Relaxed structures: SnMo3S7Te

Shear strain was applied to SnMo3S7Te between [1-100] and [0001]. The strain is the decrease of the right angle between them, in hundredths of a radian. Indices refer to the conventional cell of the ordered crystal (P3m1). Only the atoms relaxed in the strained cells.

SnMo3S7Te (P3m1), +1.5% shear strain between [1-100] and [0001], relaxed in r2SCAN+D3(BJ) (VASP):
{"group": "Cm", "cell": {"a": 5.747, "b": 3.318, "c": 24.898, "beta": 90.86}, "sites": [["Mo", "2a", 0.1688, 0.5, 0.8825], ["Mo", "2a", 0.3266, 0, 0.6146], ["Mo", "2a", 0.3386, 0, 0.1256], ["S", "2a", 0.1562, 0.5, 0.5555], ["S", "2a", 0.1681, 0.5, 0.065], ["S", "2a", 0.1757, 0.5, 0.1863], ["S", "2a", 0.3242, 0, 0.4372], ["S", "2a", 0.3317, 0, 0.8219], ["S", "2a", 0.3392, 0, 0.9431], ["S", "2a", 0.3398, 0, 0.3058], ["Sn", "2a", 0.1661, 0.5, 0.3716], ["Te", "2a", 0.1648, 0.5, 0.6911]]}

SnMo3S7Te (P3m1), +1.5% shear strain between [1-100] and [0001], relaxed in rev-vdW-DF2 (VASP):
{"group": "Cm", "cell": {"a": 5.754, "b": 3.322, "c": 24.791, "beta": 90.86}, "sites": [["Mo", "2a", 0.169, 0.5, 0.8822], ["Mo", "2a", 0.3262, 0, 0.6141], ["Mo", "2a", 0.3388, 0, 0.126], ["S", "2a", 0.1559, 0.5, 0.5542], ["S", "2a", 0.1683, 0.5, 0.0647], ["S", "2a", 0.1759, 0.5, 0.1874], ["S", "2a", 0.3245, 0, 0.4387], ["S", "2a", 0.3319, 0, 0.8209], ["S", "2a", 0.3394, 0, 0.3045], ["S", "2a", 0.3395, 0, 0.9436], ["Sn", "2a", 0.166, 0.5, 0.3717], ["Te", "2a", 0.1645, 0.5, 0.6918]]}

SnMo3S7Te (P3m1), +3% shear strain between [1-100] and [0001], relaxed in r2SCAN+D3(BJ) (VASP):
{"group": "Cm", "cell": {"a": 5.748, "b": 3.318, "c": 24.9, "beta": 91.72}, "sites": [["Mo", "2a", 0.1699, 0.5, 0.8824], ["Mo", "2a", 0.3185, 0, 0.6146], ["Mo", "2a", 0.3464, 0, 0.1256], ["S", "2a", 0.1445, 0.5, 0.5555], ["S", "2a", 0.1721, 0.5, 0.065], ["S", "2a", 0.1872, 0.5, 0.1862], ["S", "2a", 0.3184, 0, 0.4373], ["S", "2a", 0.329, 0, 0.8218], ["S", "2a", 0.3421, 0, 0.3058], ["S", "2a", 0.3442, 0, 0.943], ["Sn", "2a", 0.1662, 0.5, 0.3716], ["Te", "2a", 0.1616, 0.5, 0.6912]]}

SnMo3S7Te (P3m1), +3% shear strain between [1-100] and [0001], relaxed in rev-vdW-DF2 (VASP):
{"group": "Cm", "cell": {"a": 5.755, "b": 3.322, "c": 24.793, "beta": 91.72}, "sites": [["Mo", "2a", 0.1711, 0.5, 0.8822], ["Mo", "2a", 0.3185, 0, 0.6142], ["Mo", "2a", 0.3462, 0, 0.1259], ["S", "2a", 0.1444, 0.5, 0.5543], ["S", "2a", 0.1719, 0.5, 0.0646], ["S", "2a", 0.187, 0.5, 0.1874], ["S", "2a", 0.3178, 0, 0.4388], ["S", "2a", 0.3302, 0, 0.8209], ["S", "2a", 0.3407, 0, 0.3045], ["S", "2a", 0.3455, 0, 0.9436], ["Sn", "2a", 0.1651, 0.5, 0.3717], ["Te", "2a", 0.1616, 0.5, 0.6919]]}

SnMo3S7Te (P3m1), +4.5% shear strain between [1-100] and [0001], relaxed in r2SCAN+D3(BJ) (VASP):
{"group": "Cm", "cell": {"a": 5.748, "b": 3.318, "c": 24.903, "beta": 92.58}, "sites": [["Mo", "2a", 0.1699, 0.5, 0.8824], ["Mo", "2a", 0.3115, 0, 0.6148], ["Mo", "2a", 0.3546, 0, 0.1253], ["S", "2a", 0.1339, 0.5, 0.5557], ["S", "2a", 0.1766, 0.5, 0.0647], ["S", "2a", 0.1992, 0.5, 0.186], ["S", "2a", 0.3145, 0, 0.4374], ["S", "2a", 0.3252, 0, 0.8218], ["S", "2a", 0.3414, 0, 0.3058], ["S", "2a", 0.348, 0, 0.943], ["Sn", "2a", 0.1659, 0.5, 0.3716], ["Te", "2a", 0.1594, 0.5, 0.6914]]}

SnMo3S7Te (P3m1), +4.5% shear strain between [1-100] and [0001], relaxed in rev-vdW-DF2 (VASP):
{"group": "Cm", "cell": {"a": 5.756, "b": 3.322, "c": 24.797, "beta": 92.58}, "sites": [["Mo", "2a", 0.1707, 0.5, 0.8822], ["Mo", "2a", 0.3109, 0, 0.6144], ["Mo", "2a", 0.3552, 0, 0.1257], ["S", "2a", 0.1332, 0.5, 0.5545], ["S", "2a", 0.177, 0.5, 0.0644], ["S", "2a", 0.1998, 0.5, 0.1871], ["S", "2a", 0.3137, 0, 0.4389], ["S", "2a", 0.3259, 0, 0.8209], ["S", "2a", 0.3405, 0, 0.3045], ["S", "2a", 0.3488, 0, 0.9436], ["Sn", "2a", 0.1654, 0.5, 0.3716], ["Te", "2a", 0.1589, 0.5, 0.6921]]}
